TiTaGe2 (R-3m)

TiTaGe2 was built from TiTaC2 (R-3m; itself made from TaC by substitution) by replacing C by Ge.

We optimised the atoms and lattice with plane-wave PBE in GPAW, keeping the symmetry. For comparison we relaxed it with the machine-learned potential MACE-MPA-0.

Computing times, on virtual CPUs of a shared server
Method | k-points | One run
PBE (GPAW) | 13×13×13 | 3 min on 8 CPUs
r2SCAN (VASP) | 13×13×13 | not given
MACE-MPA-0 | n/a | under 1 s on 1 CPU
One run is the wall time to compute the 4-atom cell from scratch, at fixed geometry with those k-points, plus any analysis of its bands, orbitals and charges, which differs between methods.

The plasma energy is the unscreened one, from the bands' slopes on the Fermi surface, which was sampled on a fine grid of its own, and not on the k-mesh. It is not the plasmon's energy, which is shifted by transitions between bands. Among metals that have been measured, Drude fits to optical data mostly come within 10% of such values for simple and noble metals. They are up to about 40% lower for transition metals and their compounds, and lower still for strongly correlated ones. The mean over directions is a root mean square. Spin-orbit coupling can matter with Ta: in tests on metals with 5d elements, it lowered the plasma energy by 5% typically and 17% at most. The product ρλ of resistivity and mean free path follows from the Fermi surface alone, which was sampled on a fine grid of its own, and not on the k-mesh. It assumes one mean free path λ for all electrons, and gives neither ρ nor λ by itself. The smaller it is, the less resistivity a thin film's or wire's surfaces add. As a guide to real films it is rough: among metals that have been measured, fits to resistivity against thickness match it for some, and are larger for most, at times tenfold. The mean over directions is a harmonic one. Spin-orbit coupling can matter with Ta: in tests on W and Pt, it raised ρλ by 10 to 25%.

The crystal is trigonal (R-3m). Its primitive cell in JSON:
{"lattice_angstrom": [[-3.6824, 0.0, 0.0], [1.8412, -3.189, 0.0], [1.8412, 1.063, 6.0665]], "species": ["Ge", "Ge", "Ti", "Ta"], "fractional": [[0.5041, 0.252, 0.7561], [0.4959, 0.748, 0.2439], [0.0, 0.0, 0.0], [0.0, 0.5, 0.5]]}

Formation energy (eV/atom): PBE gives −0.210, MACE-MPA-0 gives −0.246
Volume per atom (Å³): PBE gives 17.81, MACE-MPA-0 gives 17.30
Drude plasma energy (mean over directions), in eV: PBE gives 4.12
Resistivity times mean free path, ρλ (mean over directions), in 10⁻¹⁶ Ω m²: PBE gives 13.52

It has no band gap in PBE, and the states at the Fermi level are mainly Ta d and Ti d.

At 0 K, MACE-MPA-0 finds no imaginary vibration in a supercell of 32 atoms.